Relaxed structures: ZrReS4

In a sheet of ZrReS4, one Re atom in 6 was replaced by Nb, Ta or Bi. All runs used one cell of 36 atoms, in which the atoms and the in-plane lattice relaxed.

A sheet of ZrReS4, relaxed in r2SCAN+SOC:
36
Lattice="-10.2296 5.8683 0 -0.144 -11.7924 0 0 0 16.32" pbc="T T F"
S -3.512 -9.813 6.546
S -6.874 -3.926 6.546
S -10.236 1.961 6.546
S -0.221 -9.826 6.639
S -1.851 -6.971 6.639
S -3.583 -3.939 6.639
S -5.213 -1.085 6.639
S -6.945 1.948 6.639
S -8.575 4.802 6.639
S -5.071 -6.799 6.829
S -8.433 -0.912 6.829
S -1.565 -0.894 6.829
Re -1.984 -10.533 8.16
Re -3.356 -8.13 8.16
Zr -6.919 -7.855 8.161
Zr -8.651 -4.94 8.159
Zr -1.783 -4.922 8.159
Re -5.346 -4.646 8.16
Re -6.718 -2.243 8.16
Zr -10.281 -1.968 8.161
Zr -3.413 -1.949 8.161
Zr -5.145 0.965 8.159
Re -8.707 1.241 8.16
Re -10.08 3.644 8.16
S -3.631 -5.977 9.491
S -6.993 -0.09 9.491
S -0.125 -0.072 9.491
S -5.119 -8.837 9.681
S -6.851 -5.805 9.681
S -8.481 -2.951 9.681
S -1.613 -2.932 9.681
S -10.212 0.082 9.681
S -3.345 0.101 9.681
S -1.827 -8.85 9.774
S -5.189 -2.964 9.774
S -8.551 2.923 9.774

Nb substituting for Re in a sheet of ZrReS4, 1 in 6, relaxed in r2SCAN:
36
Lattice="-10.2888 5.947 0 -0.1063 -11.8834 0 0 0 16.32" pbc="T T F"
S -3.48 -9.929 6.548
S -10.292 2.024 6.527
S -0.198 -9.887 6.601
S -6.967 -3.895 6.62
S -6.991 1.948 6.636
S -8.631 4.845 6.592
S -1.847 -7.03 6.672
S -3.518 -3.904 6.688
S -5.202 -1.085 6.695
S -5.054 -6.958 6.84
S -1.518 -0.887 6.774
S -8.492 -0.813 6.823
Zr -8.835 -5.039 8.124
Zr -6.868 3.956 8.137
Re -1.935 -10.647 8.16
Re -3.298 -8.261 8.16
Zr -1.717 -4.926 8.183
Nb -5.325 -4.711 8.16
Zr -10.315 -1.968 8.158
Re -6.862 -2.021 8.16
Zr -3.259 -1.854 8.196
Zr -5.152 0.981 8.162
Re -8.778 1.335 8.16
Re -10.129 3.701 8.16
S -3.528 -6.086 9.48
S -0.158 -0.111 9.546
S -7.073 -0.003 9.497
S -5.095 -8.884 9.648
S -6.939 -5.858 9.631
S -8.51 -2.975 9.625
S -1.587 -2.955 9.728
S -5.194 -2.882 9.7
S -10.214 0.107 9.684
S -3.366 0.126 9.719
S -1.769 -8.952 9.772
S -8.602 2.989 9.793

Nb substituting for Re in a sheet of ZrReS4, 1 in 6, relaxed in PBEsol:
36
Lattice="-10.0838 5.8757 0 -0.0635 -11.6705 0 0 0 16.32" pbc="T T F"
S -3.363 -9.728 6.524
S -10.05 2.035 6.494
S -8.452 4.774 6.55
S -0.171 -9.699 6.56
S -1.784 -6.887 6.645
S -6.798 -3.804 6.593
S -6.836 1.937 6.611
S -3.42 -3.8 6.669
S -5.062 -1.053 6.681
S -4.92 -6.811 6.843
S -1.472 -0.859 6.77
S -8.293 -0.767 6.818
Zr -8.621 -4.92 8.079
Zr -5.016 0.993 8.148
Re -1.844 -10.473 8.16
Re -3.211 -8.078 8.16
Zr -1.624 -4.802 8.15
Nb -5.179 -4.632 8.16
Re -6.699 -1.971 8.16
Zr -10.106 -1.914 8.172
Zr -3.182 -1.814 8.241
Re -8.578 1.32 8.16
Re -9.936 3.697 8.16
Zr -6.776 3.89 8.17
S -3.434 -5.962 9.477
S -6.925 0.014 9.502
S -8.321 -2.914 9.638
S -0.166 -0.113 9.55
S -4.963 -8.702 9.675
S -6.79 -5.724 9.651
S -5.07 -2.817 9.727
S -9.996 0.133 9.708
S -1.713 -8.786 9.796
S -1.534 -2.909 9.77
S -3.296 0.15 9.76
S -8.446 2.951 9.826

Ta substituting for Re in a sheet of ZrReS4, 1 in 6, relaxed in r2SCAN:
36
Lattice="-10.2832 5.9499 0 -0.101 -11.88 0 0 0 16.32" pbc="T T F"
S -3.471 -9.924 6.543
S -10.279 2.036 6.513
S -0.195 -9.881 6.599
S -6.939 -3.915 6.627
S -6.987 1.952 6.63
S -8.63 4.848 6.587
S -1.845 -7.024 6.673
S -3.52 -3.903 6.691
S -5.203 -1.084 6.699
S -1.522 -0.886 6.777
S -8.486 -0.806 6.827
S -5.054 -6.951 6.853
Zr -8.822 -5.03 8.116
Re -1.932 -10.639 8.16
Re -3.29 -8.259 8.16
Zr -1.683 -4.905 8.169
Ta -5.299 -4.743 8.16
Zr -10.317 -1.962 8.163
Re -6.864 -2.001 8.16
Zr -3.261 -1.854 8.204
Zr -5.144 0.993 8.157
Re -8.772 1.339 8.16
Re -10.124 3.707 8.16
Zr -6.895 3.941 8.151
S -3.521 -6.075 9.467
S -0.156 -0.106 9.543
S -7.069 0.003 9.493
S -5.089 -8.876 9.647
S -6.926 -5.848 9.629
S -8.498 -2.966 9.621
S -1.583 -2.95 9.733
S -5.178 -2.909 9.693
S -10.207 0.113 9.69
S -3.365 0.13 9.721
S -1.765 -8.949 9.777
S -8.607 2.991 9.807

Ta substituting for Re in a sheet of ZrReS4, 1 in 6, relaxed in PBEsol:
36
Lattice="-10.0853 5.8775 0 -0.0628 -11.6728 0 0 0 16.32" pbc="T T F"
S -3.362 -9.729 6.525
S -10.048 2.041 6.487
S -8.456 4.775 6.548
S -0.17 -9.699 6.56
S -1.786 -6.885 6.648
S -6.787 -3.82 6.599
S -6.837 1.939 6.607
S -3.426 -3.803 6.673
S -5.065 -1.053 6.685
S -4.926 -6.809 6.849
S -1.473 -0.858 6.77
S -8.293 -0.764 6.818
Zr -8.624 -4.92 8.076
Zr -1.606 -4.794 8.146
Zr -5.02 0.996 8.148
Re -1.844 -10.474 8.16
Re -3.211 -8.08 8.16
Ta -5.169 -4.651 8.16
Re -6.706 -1.959 8.16
Zr -10.109 -1.91 8.172
Zr -3.182 -1.812 8.244
Re -8.58 1.321 8.16
Re -9.938 3.699 8.16
Zr -6.794 3.881 8.174
S -3.434 -5.957 9.471
S -0.165 -0.111 9.55
S -6.929 0.015 9.502
S -6.785 -5.722 9.646
S -8.321 -2.912 9.635
S -4.964 -8.7 9.672
S -5.063 -2.835 9.721
S -9.997 0.134 9.713
S -1.713 -8.788 9.795
S -1.532 -2.908 9.772
S -3.299 0.151 9.76
S -8.454 2.952 9.833

Bi substituting for Re in a sheet of ZrReS4, 1 in 6, relaxed in r2SCAN:
36
Lattice="-10.4681 6.0871 0 -0.0767 -12.109 0 0 0 16.32" pbc="T T F"
S -3.37 -3.928 6.497
S -3.386 1.919 6.546
S -10.364 2.202 6.453
S -5.361 -1.01 6.646
S -0.113 -10.11 6.71
S -1.856 -7.235 6.67
S -1.459 -0.86 6.75
S -7.137 2.052 6.697
S -8.715 5.049 6.74
S -5.137 -7.404 6.834
S -7.205 -3.741 6.797
S -8.709 -0.693 6.825
Zr -1.622 -4.944 8.002
Zr -3.335 -1.871 7.964
Re -1.919 -10.877 8.16
Re -3.265 -8.521 8.16
Bi -5.192 -5.146 8.16
Zr -10.485 -1.956 8.166
Re -7.051 -1.89 8.16
Zr -5.251 1.033 8.154
Re -8.962 1.455 8.16
Re -10.316 3.827 8.16
Zr -7.104 3.991 8.318
Zr -8.956 -5.081 8.356
S -3.276 -6.341 9.486
S -5.379 -2.698 9.522
S -7.24 0.145 9.495
S -5.089 -9.08 9.65
S -1.714 -3.019 9.58
S -0.236 -0.161 9.57
S -3.421 0.066 9.61
S -10.403 0.186 9.623
S -8.669 -2.899 9.674
S -1.727 -9.199 9.774
S -7.167 -6.096 9.823
S -8.893 3.042 9.867

Bi substituting for Re in a sheet of ZrReS4, 1 in 6, relaxed in PBEsol:
36
Lattice="-10.2805 6.0246 0 -0.0352 -11.9157 0 0 0 16.32" pbc="T T F"
S -10.144 2.224 6.425
S -3.284 -3.833 6.481
S -3.309 1.899 6.518
S -5.239 -0.986 6.635
S -0.074 -9.938 6.677
S -1.796 -7.111 6.653
S -1.395 -0.829 6.737
S -6.996 2.048 6.671
S -8.541 4.993 6.71
S -5.011 -7.288 6.836
S -7.055 -3.668 6.786
S -8.534 -0.642 6.822
Zr -1.545 -4.845 7.981
Zr -3.246 -1.823 7.996
Zr -5.12 1.05 8.123
Re -1.829 -10.727 8.16
Re -3.178 -8.363 8.16
Bi -5.079 -5.035 8.16
Zr -10.299 -1.907 8.197
Re -6.918 -1.815 8.16
Re -8.784 1.453 8.16
Re -10.14 3.828 8.16
Zr -8.777 -4.981 8.324
Zr -7.003 3.934 8.339
S -3.173 -6.238 9.484
S -5.252 -2.638 9.534
S -7.107 0.173 9.498
S -1.676 -2.983 9.61
S -0.258 -0.18 9.583
S -3.364 0.079 9.643
S -10.205 0.215 9.649
S -4.96 -8.917 9.666
S -8.485 -2.839 9.685
S -1.67 -9.06 9.802
S -7.027 -5.97 9.839
S -8.757 3.016 9.895

Bi substituting for Re in a sheet of ZrReS4, 1 in 6, relaxed in r2SCAN+SOC:
36
Lattice="-10.4764 6.0931 0 -0.0758 -12.1192 0 0 0 16.32" pbc="T T F"
S -3.368 -3.929 6.494
S -3.388 1.923 6.547
S -10.368 2.207 6.452
S -5.364 -1.008 6.646
S -0.113 -10.117 6.713
S -1.858 -7.238 6.672
S -7.14 2.055 6.698
S -8.72 5.055 6.741
S -5.14 -7.415 6.836
S -7.211 -3.742 6.796
S -1.463 -0.86 6.753
S -8.716 -0.695 6.826
Zr -1.617 -4.942 7.998
Zr -3.342 -1.877 7.966
Re -1.919 -10.887 8.16
Re -3.269 -8.524 8.16
Bi -5.188 -5.162 8.16
Zr -10.491 -1.953 8.164
Re -7.054 -1.896 8.16
Zr -5.258 1.035 8.156
Re -8.966 1.453 8.16
Re -10.327 3.836 8.16
Zr -7.117 3.993 8.322
Zr -8.956 -5.083 8.354
S -3.273 -6.349 9.484
S -5.384 -2.698 9.524
S -7.244 0.146 9.494
S -5.093 -9.085 9.648
S -1.718 -3.022 9.579
S -0.235 -0.158 9.567
S -3.425 0.068 9.607
S -10.413 0.186 9.622
S -8.677 -2.9 9.674
S -1.729 -9.206 9.773
S -7.176 -6.104 9.826
S -8.904 3.043 9.868
